Relaxed structures: Ta4Nb3N7

The amount of C in Ta4Nb3N7 was varied, by putting it in place of one N atom (site 4 of 4) in cells of 56 and 14 atoms. In each cell the atoms and the lattice relaxed.

Ta4Nb3N7 (P-6m2), relaxed in LDA (ABINIT):
{"group": "P-6m2", "cell": {"a": 2.909, "c": 19.908}, "sites": [["N", "1e", "2/3", "1/3", 0], ["N", "2i", "2/3", "1/3", 0.142], ["N", "2i", "2/3", "1/3", 0.2864], ["N", "2i", "2/3", "1/3", 0.4278], ["Nb", "1b", 0, 0, 0.5], ["Nb", "2g", 0, 0, 0.2142], ["Ta", "2g", 0, 0, 0.0714], ["Ta", "2g", 0, 0, 0.3571]]}

Ta4Nb3N7 (P-6m2), relaxed in r2SCAN+D3(BJ)-ATM (our DFT code):
{"group": "P-6m2", "cell": {"a": 2.938, "c": 20.137}, "sites": [["N", "1e", "2/3", "1/3", 0], ["N", "2i", "2/3", "1/3", 0.1422], ["N", "2i", "2/3", "1/3", 0.2863], ["N", "2i", "2/3", "1/3", 0.428], ["Nb", "1b", 0, 0, 0.5], ["Nb", "2g", 0, 0, 0.2143], ["Ta", "2g", 0, 0, 0.0715], ["Ta", "2g", 0, 0, 0.3572]]}

Ta4Nb3N7 (P-6m2), relaxed in mBEEF (VASP):
{"group": "P-6m2", "cell": {"a": 2.928, "c": 20.043}, "sites": [["N", "1e", "2/3", "1/3", 0], ["N", "2i", "2/3", "1/3", 0.1422], ["N", "2i", "2/3", "1/3", 0.2863], ["N", "2i", "2/3", "1/3", 0.428], ["Nb", "1b", 0, 0, 0.5], ["Nb", "2g", 0, 0, 0.2143], ["Ta", "2g", 0, 0, 0.0714], ["Ta", "2g", 0, 0, 0.3571]]}

Ta4Nb3N7 (P-6m2), relaxed in HSEsol (our DFT code):
{"group": "P-6m2", "cell": {"a": 2.916, "c": 19.96}, "sites": [["N", "1e", "2/3", "1/3", 0], ["N", "2i", "2/3", "1/3", 0.1426], ["N", "2i", "2/3", "1/3", 0.2861], ["N", "2i", "2/3", "1/3", 0.4283], ["Nb", "1b", 0, 0, 0.5], ["Nb", "2g", 0, 0, 0.2144], ["Ta", "2g", 0, 0, 0.0716], ["Ta", "2g", 0, 0, 0.3572]]}

C substituting for N (site 4 of 4) in Ta4Nb3N7 (P-6m2), 3.57% C, spin-polarized, relaxed in r2SCAN (our DFT code):
{"group": "P-6m2", "cell": {"a": 5.896, "c": 20.151}, "sites": [["C", "1a", 0, 0, 0], ["N", "2g", 0, 0, 0.1431], ["N", "2g", 0, 0, 0.2866], ["N", "2g", 0, 0, 0.4281], ["N", "3j", 0.0004, 0.5002, 0], ["N", "6n", 0, 0.5, 0.4281], ["N", "6n", 0.0001, 0.5, 0.2866], ["N", "6n", 0.5007, 0.0014, 0.143], ["Nb", "1f", "2/3", "1/3", 0.5], ["Nb", "2i", "2/3", "1/3", 0.2142], ["Nb", "3k", 0.1667, 0.3333, 0.5], ["Nb", "6n", 0.1666, 0.3333, 0.2142], ["Ta", "2i", "2/3", "1/3", 0.0714], ["Ta", "2i", "2/3", "1/3", 0.3571], ["Ta", "6n", 0.1664, 0.3327, 0.0712], ["Ta", "6n", 0.1667, 0.3333, 0.3571]]}

C substituting for N (site 4 of 4) in Ta4Nb3N7 (P-6m2), 3.57% C, spin-polarized, relaxed in PBEsol (our DFT code):
{"group": "P-6m2", "cell": {"a": 5.866, "c": 20.033}, "sites": [["C", "1a", 0, 0, 0], ["N", "2g", 0, 0, 0.1432], ["N", "2g", 0, 0, 0.2864], ["N", "2g", 0, 0, 0.4282], ["N", "3j", 0.0004, 0.5002, 0], ["N", "6n", 0.0001, 0.5, 0.2864], ["N", "6n", 0.5, 0.0001, 0.4282], ["N", "6n", 0.5007, 0.0014, 0.1431], ["Nb", "1f", "2/3", "1/3", 0.5], ["Nb", "2i", "2/3", "1/3", 0.2143], ["Nb", "3k", 0.1667, 0.3333, 0.5], ["Nb", "6n", 0.1667, 0.3333, 0.2143], ["Ta", "2i", "2/3", "1/3", 0.0715], ["Ta", "2i", "2/3", "1/3", 0.3571], ["Ta", "6n", 0.1664, 0.3329, 0.0713], ["Ta", "6n", 0.1667, 0.3333, 0.3571]]}

C substituting for N (site 4 of 4) in Ta4Nb3N7 (P-6m2), 3.57% C, spin-polarized, relaxed in r2SCAN+D3(BJ)-ATM (our DFT code):
{"group": "P-6m2", "cell": {"a": 5.884, "c": 20.119}, "sites": [["C", "1a", 0, 0, 0], ["N", "2g", 0, 0, 0.1431], ["N", "2g", 0, 0, 0.2866], ["N", "2g", 0, 0, 0.4281], ["N", "3j", 0.0004, 0.5002, 0], ["N", "6n", 0, 0.5, 0.4281], ["N", "6n", 0.0001, 0.5, 0.2866], ["N", "6n", 0.5007, 0.0014, 0.143], ["Nb", "1f", "2/3", "1/3", 0.5], ["Nb", "2i", "2/3", "1/3", 0.2142], ["Nb", "3k", "1/6", 0.3333, 0.5], ["Nb", "6n", 0.1666, 0.3333, 0.2142], ["Ta", "2i", "2/3", "1/3", 0.0714], ["Ta", "2i", "2/3", "1/3", 0.3571], ["Ta", "6n", 0.1664, 0.3327, 0.0712], ["Ta", "6n", 0.1667, 0.3333, 0.3571]]}

C substituting for N (site 4 of 4) in Ta4Nb3N7 (P-6m2), 3.57% C, spin-polarized, relaxed in mBEEF (VASP):
{"group": "P-6m2", "cell": {"a": 5.862, "c": 20.025}, "sites": [["C", "1a", 0, 0, 0], ["N", "2g", 0, 0, 0.1431], ["N", "2g", 0, 0, 0.2865], ["N", "2g", 0, 0, 0.4281], ["N", "3j", 0.0003, 0.5001, 0], ["N", "6n", 0, 0.5, 0.4281], ["N", "6n", 0.0001, 0.5, 0.2865], ["N", "6n", 0.5008, 0.0016, 0.143], ["Nb", "1f", "2/3", "1/3", 0.5], ["Nb", "2i", "2/3", "1/3", 0.2141], ["Nb", "3k", "1/6", "1/3", 0.5], ["Nb", "6n", 0.1666, 0.3333, 0.2142], ["Ta", "2i", "2/3", "1/3", 0.0714], ["Ta", "2i", "2/3", "1/3", 0.3571], ["Ta", "6n", 0.1663, 0.3326, 0.0711], ["Ta", "6n", 0.1667, 0.3333, 0.3571]]}

C substituting for N (site 4 of 4) in Ta4Nb3N7 (P-6m2), 3.57% C, spin-polarized, relaxed in HSE06 (VASP):
{"group": "P-6m2", "cell": {"a": 5.864, "c": 20.048}, "sites": [["C", "1a", 0, 0, 0], ["N", "2g", 0, 0, 0.1437], ["N", "2g", 0, 0, 0.2862], ["N", "2g", 0, 0, 0.4284], ["N", "3j", 0.0003, 0.5002, 0], ["N", "6n", 0.0001, 0.5, 0.4284], ["N", "6n", 0.0001, 0.5, 0.2862], ["N", "6n", 0.5007, 0.0014, 0.1435], ["Nb", "1f", "2/3", "1/3", 0.5], ["Nb", "2i", "2/3", "1/3", 0.2143], ["Nb", "3k", 0.1667, 0.3333, 0.5], ["Nb", "6n", 0.1667, 0.3333, 0.2143], ["Ta", "2i", "2/3", "1/3", 0.0715], ["Ta", "2i", "2/3", "1/3", 0.3572], ["Ta", "6n", 0.1664, 0.3328, 0.0713], ["Ta", "6n", 0.1667, 0.3333, 0.3571]]}

C substituting for N (site 4 of 4) in Ta4Nb3N7 (P-6m2), 14.3% C, relaxed in r2SCAN (our DFT code):
14
Lattice="2.9584 0 0 -1.4792 2.5621 0 0 0 20.1249" pbc="T T T"
C 1.479 0.854 0
Ta 0 0 1.416
N 1.479 0.854 2.895
Nb 0 0 4.31
N 1.479 0.854 5.771
Ta 0 0 7.186
N 1.479 0.854 8.615
Nb 0 0 10.062
N 1.479 0.854 11.51
Ta 0 0 12.939
N 1.479 0.854 14.354
Nb 0 0 15.815
N 1.479 0.854 17.23
Ta 0 0 18.709

C substituting for N (site 4 of 4) in Ta4Nb3N7 (P-6m2), 14.3% C, relaxed in PBEsol (our DFT code):
14
Lattice="2.9426 0 0 -1.4713 2.5484 0 0 0 20.0193" pbc="T T T"
C 1.471 0.849 0
Ta 0 0 1.415
N 1.471 0.849 2.886
Nb 0 0 4.29
N 1.471 0.849 5.738
Ta 0 0 7.149
N 1.471 0.849 8.573
Nb 0 0 10.01
N 1.471 0.849 11.446
Ta 0 0 12.87
N 1.471 0.849 14.281
Nb 0 0 15.729
N 1.471 0.849 17.134
Ta 0 0 18.604

C substituting for N (site 4 of 4) in Ta4Nb3N7 (P-6m2), 14.3% C, relaxed in LDA (ABINIT):
14
Lattice="2.9219 0 0 -1.461 2.5304 0 0 0 19.872" pbc="T T T"
C 1.461 0.843 0
Ta 0 0 1.405
N 1.461 0.843 2.855
Nb 0 0 4.258
N 1.461 0.843 5.7
Ta 0 0 7.096
N 1.461 0.843 8.502
Nb 0 0 9.936
N 1.461 0.843 11.37
Ta 0 0 12.776
N 1.461 0.843 14.172
Nb 0 0 15.614
N 1.461 0.843 17.017
Ta 0 0 18.467

C substituting for N (site 4 of 4) in Ta4Nb3N7 (P-6m2), 14.3% C, relaxed in r2SCAN+D3(BJ)-ATM (our DFT code):
14
Lattice="2.9526 0 0 -1.4763 2.557 0 0 0 20.0921" pbc="T T T"
C 1.476 0.852 0
Ta 0 0 1.415
N 1.476 0.852 2.89
Nb 0 0 4.303
N 1.476 0.852 5.761
Ta 0 0 7.174
N 1.476 0.852 8.601
Nb 0 0 10.046
N 1.476 0.852 11.491
Ta 0 0 12.918
N 1.476 0.852 14.331
Nb 0 0 15.789
N 1.476 0.852 17.202
Ta 0 0 18.677

C substituting for N (site 4 of 4) in Ta4Nb3N7 (P-6m2), 14.3% C, relaxed in mBEEF (VASP):
14
Lattice="2.9419 0 0 -1.4709 2.5478 0 0 0 19.998" pbc="T T T"
C 1.471 0.849 0
Ta 0 0 1.405
N 1.471 0.849 2.88
Nb 0 0 4.283
N 1.471 0.849 5.735
Ta 0 0 7.141
N 1.471 0.849 8.561
Nb 0 0 9.999
N 1.471 0.849 11.437
Ta 0 0 12.858
N 1.471 0.849 14.263
Nb 0 0 15.715
N 1.471 0.849 17.118
Ta 0 0 18.593

C substituting for N (site 4 of 4) in Ta4Nb3N7 (P-6m2), 14.3% C, relaxed in HSE06 (VASP):
14
Lattice="2.9431 0 0 -1.4715 2.5488 0 0 0 20.019" pbc="T T T"
C 1.472 0.85 0
Ta 0 0 1.414
N 1.472 0.85 2.889
Nb 0 0 4.288
N 1.472 0.85 5.736
Ta 0 0 7.148
N 1.472 0.85 8.581
Nb 0 0 10.01
N 1.472 0.85 11.438
Ta 0 0 12.871
N 1.472 0.85 14.283
Nb 0 0 15.731
N 1.472 0.85 17.13
Ta 0 0 18.605
